Relaxed structures: LiNbO3

In LiNbO3, a fraction x of the Nb atoms was replaced by Ta. Every composition used one cell of 10 atoms with 2 of these sites, and the atoms and the lattice relaxed.

LiTaO3 (R3c), relaxed in PBE (Quantum ESPRESSO):
{"group": "R3c", "cell": {"a": 5.181, "c": 13.894}, "sites": [["Li", "6a", 0, 0, 0.2214], ["O", "18b", 0.0092, 0.3828, 0.2678], ["Ta", "6a", 0, 0, 0.0035]]}
